Relaxed structures: Li4TiO4

In Li4TiO4, one Ti atom in 4 was replaced by In or Pb. All runs used one cell of 36 atoms, in which the atoms and the lattice relaxed.

Li4TiO4 (Cmcm), relaxed in PBEsol (VASP):
{"group": "Cmcm", "cell": {"a": 7.892, "b": 7.377, "c": 6.108}, "sites": [["Li", "8e", 0.159, 0, 0], ["Li", "8g", 0.1466, 0.2695, 0.75], ["O", "8f", 0, 0.2029, 0.0014], ["O", "8g", 0.1981, 0.4685, 0.25], ["Ti", "4c", 0, 0.341, 0.25]]}

In substituting for Ti in Li4TiO4 (Cmcm), 1 in 4, spin-polarized, relaxed in PBEsol (VASP):
{"group": "Imm2", "cell": {"a": 8.006, "b": 12.469, "c": 7.275}, "sites": [["In", "2b", 0, 0.5, 0.3456], ["Li", "4c", 0.1434, 0, 0.7383], ["Li", "4c", 0.15, 0.5, 0.7322], ["Li", "8e", 0.146, 0.2465, 0.2672], ["Li", "8e", 0.1561, 0.1276, 0.9989], ["Li", "8e", 0.1642, 0.3739, 0.0006], ["O", "4c", 0.1975, 0, 0.4706], ["O", "4c", 0.2246, 0.5, 0.474], ["O", "4d", 0, 0.123, 0.2054], ["O", "4d", 0, 0.1291, 0.7934], ["O", "4d", 0, 0.3608, 0.1949], ["O", "4d", 0, 0.3754, 0.796], ["O", "8e", 0.1967, 0.2514, 0.5301], ["Ti", "2a", 0, 0, 0.3421], ["Ti", "4d", 0, 0.2517, 0.6577]]}

Pb substituting for Ti in Li4TiO4 (Cmcm), 1 in 4, relaxed in PBEsol (VASP):
{"group": "Imm2", "cell": {"a": 8.004, "b": 12.402, "c": 7.364}, "sites": [["Li", "4c", 0.1414, 0, 0.7354], ["Li", "4c", 0.1511, 0.5, 0.7359], ["Li", "8e", 0.1464, 0.2467, 0.269], ["Li", "8e", 0.1537, 0.1292, 0.0002], ["Li", "8e", 0.1617, 0.373, 0.9977], ["O", "4c", 0.1972, 0, 0.4707], ["O", "4c", 0.2274, 0.5, 0.4793], ["O", "4d", 0, 0.1231, 0.2061], ["O", "4d", 0, 0.1289, 0.7948], ["O", "4d", 0, 0.3618, 0.1915], ["O", "4d", 0, 0.3755, 0.7913], ["O", "8e", 0.196, 0.2513, 0.5291], ["Pb", "2b", 0, 0.5, 0.35], ["Ti", "2a", 0, 0, 0.3427], ["Ti", "4d", 0, 0.2511, 0.6564]]}
